Relaxed structures: GeS

Sheets with different numbers of (100) layers were taken from layered GeS, stacked as in the bulk. Each sheet stands free in vacuum, and its atoms and in-plane lattice relaxed.

A sheet of GeS (Pnma), 1 layer, relaxed in LDA (CP2K):
4
Lattice="3.6701 0 0 0 4.0509 0 0 0 15.6863" pbc="T T F"
Ge 0.918 1.569 6.613
S 2.753 3.982 6.739
S 0.918 1.957 8.947
Ge 2.753 3.595 9.073
